Relaxed structures: BAlAsSb

Films of BAlAsSb with (11-20) faces were cut to different thicknesses. Each has the bulk's composition, and bare surfaces. Indices refer to the conventional cell of the ordered crystal (R3m). The in-plane lattice was held at the bulk's, and all atoms relaxed.

The (11-20) surface of BAlAsSb (R3m), 3.9 Å film, relaxed in PBE (GPAW):
8
Lattice="6.8586 0.0018 0 -2.1936 6.3474 0 0 0 14.9417" pbc="T T F"
As 5.322 0.829 6.171
Sb 1.237 4.177 6.478
B 1.524 6.329 7.094
Al -1.017 2.949 7.312
Al -2.114 6.123 7.63
B 2.621 3.156 7.847
Sb 2.334 1.003 8.464
As 4.225 4.003 8.771

The (11-20) surface of BAlAsSb (R3m), 5.8 Å film, relaxed in PBE (GPAW):
12
Lattice="6.8586 0.0018 0 -2.1936 6.3474 0 0 0 16.8833" pbc="T T F"
As 5.454 0.672 6.188
Sb 1.429 4.062 6.393
Al -1.012 3.013 6.853
B 1.534 6.275 6.96
Al 6.499 0.167 8.442
Sb 2.333 0.96 8.442
B 2.329 3.295 8.442
As 4.283 4.042 8.442
B 1.534 6.275 9.924
Al -1.012 3.013 10.031
Sb 1.429 4.062 10.49
As 5.454 0.672 10.696

The (11-20) surface of BAlAsSb (R3m), 7.8 Å film, relaxed in PBE (GPAW):
16
Lattice="6.8586 0.0018 0 -2.1936 6.3474 0 0 0 18.825" pbc="T T F"
As 5.447 0.677 6.099
Sb 1.444 4.062 6.488
Al -0.977 2.954 6.963
B 1.568 6.295 6.971
Al 6.627 0.076 8.226
Sb 2.373 0.926 8.442
B 2.374 3.248 8.489
As 4.331 3.987 8.532
B 3.47 0.075 10.336
As 5.428 0.813 10.293
Sb 1.276 4.099 10.383
Al 5.53 3.25 10.599
B 2.665 3.121 11.854
Al -2.073 6.127 11.862
Sb 2.541 0.888 12.337
As 4.35 3.851 12.725
